Crystal record: PdNi7 (Pmmm)

The starting structure is that of Ni (Fm-3m), with 1/8 of the Ni replaced by Pd in one ordered arrangement.

Method
We optimised the atoms and lattice with plane-wave PBE in VASP, keeping the symmetry. For comparison we relaxed it with the machine-learned potential SevenNet-0.

Computing times, on virtual CPUs of a shared server
Method | k-points | One run
PBE (VASP) | 15×11×4 | 3.1 min on 12 CPUs
SevenNet-0 | n/a | under 1 s on 1 CPU
One run is the wall time to compute the 8-atom cell from scratch, at fixed geometry with those k-points, plus any analysis of its bands, orbitals and charges, which differs between methods.

The density of states is a broadened average over interpolated bands, and can be 20% or more from the value at the Fermi level itself. The spins were started parallel, and another order may lie lower. The k-mesh alone can make changes of about 3% in the density of states, so its trend here is hardly resolved.

Properties
Formation energy (eV/atom): PBE gives 0.023, SevenNet-0 gives 0.038
Spin moment per atom (μB): PBE gives 0.60
Volume per atom (Å³): PBE gives 11.50, SevenNet-0 gives 11.41
Bulk modulus (GPa): SevenNet-0 gives 218
Density of states at E_F (states/eV per atom): PBE gives 1.68

It has no band gap in PBE, and the states at the Fermi level are mainly Ni d.

Stability
At 0 K, SevenNet-0 finds no imaginary vibration in a supercell of 64 atoms. In PBE it is unstable against its elements.

Structure
The crystal is orthorhombic (Pmmm). Its primitive cell in POSCAR format:
PdNi7
1.0
-2.5588 0 0
0 -3.5153 0
0 0 10.2298
Ni Pd
7 1
Direct
0 0 0.2591
0.5 0.5 0.3796
0 0 0.5
0.5 0.5 0.6204
0 0 0.7409
0.5 0.5 0.8604
0.5 0.5 0.1396
0 0 0